Tetragonal ScFeAl2 from first principles

The starting structure is a calculated one from the Alexandria database (agm003168794).

The geometry is from r2SCAN (our DFT code, 500 eV cutoff) under symmetry constraints. Single-point runs followed with the hybrid HSE06 (our DFT code). Values from PBEsol (our DFT code) and the machine-learned potential PET-OMat-S follow a separate relaxation.

Computing times, on virtual CPUs of a shared AMD EPYC server
Method | k-points | One run
r2SCAN (our DFT code) | 13×13×6 | 56 s on 1 CPU
r2SCAN (VASP) | 13×13×6 | not given
PBEsol (our DFT code) | 13×13×6 | 36 s on 1 CPU
rMS-RPBEl (VASP) | 13×13×6 | not given
r2SCAN+rVV10 (our DFT code) | 13×13×6 | 33 s on 1 CPU
HSE06 (our DFT code) | 12×12×6 | 34 s on 8 CPUs
PET-OMat-S | n/a | under 1 s on 1 CPU
PBEsol+DMFT (w2dynamics) | 12×12×6 | not given
One run is the wall time to compute the 4-atom cell from scratch, at fixed geometry with those k-points, plus any analysis of its bands, orbitals and charges, which differs between methods. DMFT's k-points and times are for primitive cells, which can have fewer atoms, and one run covers its bands and all the iterations of its loop.

r2SCAN tends to overstate a metal's moments. HSE06 tends to make a metal's bands too wide and its moments too large, so a GGA is often nearer to measurement. The density of states is a broadened average over interpolated bands, and can be 20% or more from the value at the Fermi level itself. The spins were started parallel, and another order may lie lower.

Formation energy (eV/atom): r2SCAN gives −0.323, PBEsol gives −0.379, PET-OMat-S gives −0.364
Spin moment per atom (μB): r2SCAN gives 0.71, HSE06 gives 0.79, PBEsol gives 0.08
Volume per atom (Å³): r2SCAN gives 15.88, PBEsol gives 14.94, PET-OMat-S gives 15.45
Bulk modulus (GPa): PBEsol gives 118, PET-OMat-S gives 102
Density of states at E_F (states/eV per atom): r2SCAN gives 0.42, HSE06 gives 0.29, PBEsol gives 0.83
Shear modulus (GPa): PBEsol gives 77, PET-OMat-S gives 68

It has no band gap in r2SCAN, and the states at the Fermi level are mainly Sc d and Fe d. It has none in HSE06 either. All-electron PBEsol in the program FLEUR disagrees on the density of states at E_F, giving 1.20 states/eV per atom. Local-orbital PBEsol in the program SIESTA disagrees on the density of states at E_F, giving 1.14 states/eV per atom. Dynamical mean-field theory (PBEsol+DMFT in w2dynamics; U = 6.6 eV and J = 0.82 eV on Fe d) describes the paramagnet at 600 K. Such results depend on U and J. The paramagnet is a metal whose quasiparticles are damped, so its mass enhancement is rough. It has a mass enhancement of 1.6 and unscreened d moments of up to 1.0 μB.

At 0 K, PBEsol finds no imaginary vibration at the zone centre.

The crystal is tetragonal (P4/mmm). Its primitive cell in POSCAR format:
ScFeAl2
1.0
3.0801 0 0
0 3.0801 0
0 0 6.6945
Al Sc Fe
2 1 1
Direct
0.5 0.5 0.2998
0.5 0.5 0.7002
0 0 0
0 0 0.5